Relaxed structures: NaAgCl2

The Na and Ag atoms of NaAgCl2 were arranged in different patterns on the sites that they share. All patterns used one cell of 12 atoms with 6 of these sites, and the atoms and the lattice relaxed.

NaAgCl2 (P3m1), relaxed in r2SCAN (VASP):
{"group": "P3m1", "cell": {"a": 3.957, "c": 19.081}, "sites": [["Ag", "1b", "1/3", "2/3", 0.6672], ["Ag", "1c", "2/3", "1/3", 0.334], ["Ag", "1c", "2/3", "1/3", 0.832], ["Cl", "1a", 0, 0, 0.2511], ["Cl", "1a", 0, 0, 0.7495], ["Cl", "1b", "1/3", "2/3", 0.4168], ["Cl", "1b", "1/3", "2/3", 0.9152], ["Cl", "1c", "2/3", "1/3", 0.0833], ["Cl", "1c", "2/3", "1/3", 0.584], ["Na", "1a", 0, 0, 0.5003], ["Na", "1a", 0, 0, 0.999], ["Na", "1b", "1/3", "2/3", 0.1677]]}

NaAgCl2 (P3m1), relaxed in PBE (Quantum ESPRESSO):
{"group": "P3m1", "cell": {"a": 4.03, "c": 19.316}, "sites": [["Ag", "1b", "1/3", "2/3", 0.6674], ["Ag", "1c", "2/3", "1/3", 0.3346], ["Ag", "1c", "2/3", "1/3", 0.8312], ["Cl", "1a", 0, 0, 0.2527], ["Cl", "1a", 0, 0, 0.7493], ["Cl", "1b", "1/3", "2/3", 0.4164], ["Cl", "1b", "1/3", "2/3", 0.9131], ["Cl", "1c", "2/3", "1/3", 0.0829], ["Cl", "1c", "2/3", "1/3", 0.5856], ["Na", "1a", 0, 0, 0.501], ["Na", "1a", 0, 0, 0.9976], ["Na", "1b", "1/3", "2/3", 0.1682]]}

NaAgCl2 (P3m1), relaxed in LDA (CP2K):
{"group": "P3m1", "cell": {"a": 3.911, "c": 18.265}, "sites": [["Ag", "1b", "1/3", "2/3", 0.6678], ["Ag", "1c", "2/3", "1/3", 0.3355], ["Ag", "1c", "2/3", "1/3", 0.8301], ["Cl", "1a", 0, 0, 0.2545], ["Cl", "1a", 0, 0, 0.7489], ["Cl", "1b", "1/3", "2/3", 0.4166], ["Cl", "1b", "1/3", "2/3", 0.9104], ["Cl", "1c", "2/3", "1/3", 0.0822], ["Cl", "1c", "2/3", "1/3", 0.5875], ["Na", "1a", 0, 0, 0.5023], ["Na", "1a", 0, 0, 0.9955], ["Na", "1b", "1/3", "2/3", 0.1689]]}

NaAgCl2 (R-3m), relaxed in r2SCAN (VASP):
{"group": "R-3m", "cell": {"a": 3.965, "c": 19.017}, "sites": [["Ag", "3a", 0, 0, 0], ["Cl", "6c", 0, 0, 0.2504], ["Na", "3b", 0, 0, 0.5]]}

NaAgCl2 (R-3m), relaxed in LDA (CP2K):
{"group": "R-3m", "cell": {"a": 3.925, "c": 18.154}, "sites": [["Ag", "3a", 0, 0, 0], ["Cl", "6c", 0, 0, 0.2524], ["Na", "3b", 0, 0, 0.5]]}

NaAgCl2 (P-3m1), relaxed in r2SCAN (VASP):
{"group": "P-3m1", "cell": {"a": 3.95, "c": 19.134}, "sites": [["Ag", "1b", 0, 0, 0.5], ["Ag", "2d", "1/3", "2/3", 0.6646], ["Cl", "2c", 0, 0, 0.2524], ["Cl", "2d", "1/3", "2/3", 0.4176], ["Cl", "2d", "1/3", "2/3", 0.9155], ["Na", "1a", 0, 0, 0], ["Na", "2d", "1/3", "2/3", 0.169]]}

NaAgCl2 (P-3m1), relaxed in PBE (Quantum ESPRESSO):
{"group": "P-3m1", "cell": {"a": 4.018, "c": 19.405}, "sites": [["Ag", "1b", 0, 0, 0.5], ["Ag", "2d", "1/3", "2/3", 0.6637], ["Cl", "2c", 0, 0, 0.2544], ["Cl", "2d", "1/3", "2/3", 0.4181], ["Cl", "2d", "1/3", "2/3", 0.915], ["Na", "1a", 0, 0, 0], ["Na", "2d", "1/3", "2/3", 0.1701]]}

NaAgCl2 (P-3m1), relaxed in LDA (CP2K):
{"group": "P-3m1", "cell": {"a": 3.893, "c": 18.404}, "sites": [["Ag", "1b", 0, 0, 0.5], ["Ag", "2d", "1/3", "2/3", 0.6623], ["Cl", "2c", 0, 0, 0.2574], ["Cl", "2d", "1/3", "2/3", 0.419], ["Cl", "2d", "1/3", "2/3", 0.9138], ["Na", "1a", 0, 0, 0], ["Na", "2d", "1/3", "2/3", 0.1725]]}
